Tetragonal Cu2HgBr4 from first principles

Cu2HgBr4 was modelled from Cu2HgI4 (I-42m) by replacing I by Br.

How was it computed?
VASP relaxed the cell in r2SCAN, with PBE PAW potentials (Cu, Br, Hg), a 500 eV cutoff, Gaussian smearing of 0.02 eV. That geometry also served for the hybrid PBEsol0 (PySCF). A copy was also relaxed with PBEsol (Quantum ESPRESSO).

Computing times, on virtual CPUs of a shared Intel Xeon server
Method | k-points | One run
r2SCAN (VASP) | 5×5×5 | not given
r2SCAN (GPAW) | 5×5×5 | 4.6 min on 4 CPUs
PBEsol (Quantum ESPRESSO) | 5×5×5 | not given
rSCAN (GPAW) | 5×5×5 | 4.2 min on 2 CPUs
PBEsol0 (PySCF) | 3×3×3 | not given
One run is the wall time to compute the 7-atom cell from scratch, at fixed geometry with those k-points, plus any analysis of its bands, orbitals and charges, which differs between methods.

Spin-orbit coupling is left out of the properties listed below, though the crystal holds Hg. The formation energy's elemental references include the Br2 molecule.

Where are the atoms?
The crystal is tetragonal (I-42m). Its primitive cell in extended XYZ format, in Å:
7
Lattice="-2.8238 2.8238 6.0485 2.8238 -2.8238 6.0485 2.8238 2.8238 -6.0485" pbc="T T T"
Cu 2.824 0 3.024
Cu 0 2.824 3.024
Br 1.517 1.517 4.426
Br -1.517 1.517 7.671
Br 1.307 1.307 -1.622
Br 1.517 -1.517 7.671
Hg 0 0 6.048

What does the calculation predict?
Property | Method and value
Band gap (eV) | r2SCAN gives 0.33, PBEsol0 gives 1.67, PBEsol gives 0.05
Formation energy (eV/atom) | r2SCAN gives −0.539, PBEsol gives −0.452
Volume per atom (Å³) | r2SCAN gives 27.56, PBEsol gives 26.57
Bulk modulus (GPa) | r2SCAN gives 20, PBEsol gives 19

In r2SCAN the gap is direct; the valence edge is mainly Cu d and Br p; the conduction edge is mainly Hg s and Br p. The tight-binding model GFN1-xTB disagrees on the band gap, giving 2.49 eV. Local-orbital LDA in the program SIESTA disagrees on the volume per atom, giving 23.34 Å³.

What is known of its stability?
At 0 K, PBEsol finds no imaginary vibration at the zone centre, though local-orbital LDA in the program SIESTA finds a vibration that is very soft or unstable.